Relaxed structures: Cd3SSe2

One point defect at a time was put into Cd3SSe2: S vacancy; Se-on-S antisite. The perfect cell has 24 atoms. Its lattice was held, and the atoms relaxed.

A neutral S vacancy in Cd3SSe2 (P-3m1), 24-atom cell, relaxed in PBEsol (Quantum ESPRESSO):
{"group": "P-3m1", "cell": {"a": 7.856, "c": 9.648}, "sites": [["Cd", "1b", 0, 0, 0.5], ["Cd", "2d", "1/3", "2/3", 0.1598], ["Cd", "3f", 0, 0.5, 0.5], ["Cd", "6i", 0.1719, 0.3438, 0.8384], ["S", "3e", 0, 0.5, 0], ["Se", "2d", "1/3", "2/3", 0.6613], ["Se", "6i", 0.1641, 0.3282, 0.3228]]}

A neutral Se-on-S antisite in Cd3SSe2 (P-3m1), 24-atom cell, relaxed in PBEsol (Quantum ESPRESSO):
{"group": "P-3m1", "cell": {"a": 7.856, "c": 9.648}, "sites": [["Cd", "1b", 0, 0, 0.5], ["Cd", "2d", "1/3", "2/3", 0.1572], ["Cd", "3f", 0, 0.5, 0.5], ["Cd", "6i", 0.1697, 0.3395, 0.8392], ["S", "3e", 0, 0.5, 0], ["Se", "1a", 0, 0, 0], ["Se", "2d", "1/3", "2/3", 0.6726], ["Se", "6i", 0.1677, 0.3353, 0.331]]}
